Relaxed structures: TaCo3

Biaxial strain was applied to TaCo3 in the (110) plane. Positive strain is tensile. The atoms and the rest of the lattice relaxed, so that the only stress is the imposed one.

TaCo3 (Pm-3m), relaxed in PBEsol (GPAW):
{"group": "Pm-3m", "cell": {"a": 3.597}, "sites": [["Co", "3c", 0, 0.5, 0.5], ["Ta", "1a", 0, 0, 0]]}

TaCo3 (Pm-3m), -1.5% biaxial strain in the (110) plane, relaxed in PBEsol (GPAW):
{"group": "Cmmm", "cell": {"a": 5.01, "b": 5.139, "c": 3.543}, "sites": [["Co", "2b", 0, 0.5, 0], ["Co", "4f", 0.25, 0.25, 0.5], ["Ta", "2a", 0, 0, 0]]}

TaCo3 (Pm-3m), -0.75% biaxial strain in the (110) plane, relaxed in PBEsol (GPAW):
{"group": "Cmmm", "cell": {"a": 5.049, "b": 5.112, "c": 3.57}, "sites": [["Co", "2b", 0, 0.5, 0], ["Co", "4f", 0.25, 0.25, 0.5], ["Ta", "2a", 0, 0, 0]]}

TaCo3 (Pm-3m), +0.75% biaxial strain in the (110) plane, relaxed in PBEsol (GPAW):
{"group": "Cmmm", "cell": {"a": 5.063, "b": 5.125, "c": 3.624}, "sites": [["Co", "2b", 0, 0.5, 0], ["Co", "4f", 0.25, 0.25, 0.5], ["Ta", "2a", 0, 0, 0]]}

TaCo3 (Pm-3m), +1.5% biaxial strain in the (110) plane, relaxed in PBEsol (GPAW):
{"group": "Cmmm", "cell": {"a": 5.041, "b": 5.163, "c": 3.651}, "sites": [["Co", "2b", 0, 0.5, 0], ["Co", "4f", 0.25, 0.25, 0.5], ["Ta", "2a", 0, 0, 0]]}

TaCo3 (Pm-3m), +1.5% biaxial strain in the (110) plane, other dimensions held, relaxed in PBEsol (GPAW):
{"group": "Cmmm", "cell": {"a": 5.087, "b": 5.163, "c": 3.651}, "sites": [["Co", "2b", 0, 0.5, 0], ["Co", "4f", 0.25, 0.25, 0.5], ["Ta", "2a", 0, 0, 0]]}
